Relaxed structures from a DFT study of GaAs (F-43m) with O on 3.7% of the As sites (8.1×10²⁰ cm⁻³); periodic array of neutral dopants, at the undoped r2SCAN lattice

They can include metastable forms, forms that only their symmetry keeps from distorting, and reference structures, such as a clean host or a free molecule. Many lattices were held, and may come from another functional.

A doped cell (Ga27As26O), relaxed in r2SCAN on the undoped crystal's lattice:
{"group": "F-43m", "cell": {"a": 17.004}, "sites": [["As", "16e", 0.0833, 0.0833, 0.4167], ["As", "16e", 0.0835, 0.0835, 0.0835], ["As", "24g", 0.083, 0.25, 0.25], ["As", "48h", 0.0858, 0.0858, 0.75], ["Ga", "4b", 0, 0, 0.5], ["Ga", "16e", 0.1669, 0.1669, 0.1669], ["Ga", "16e", 0.1758, 0.1758, 0.8242], ["Ga", "24f", 0, 0, 0.1664], ["Ga", "48h", 0.0003, 0.1664, 0.6664], ["O", "4d", 0.25, 0.25, 0.75]]}
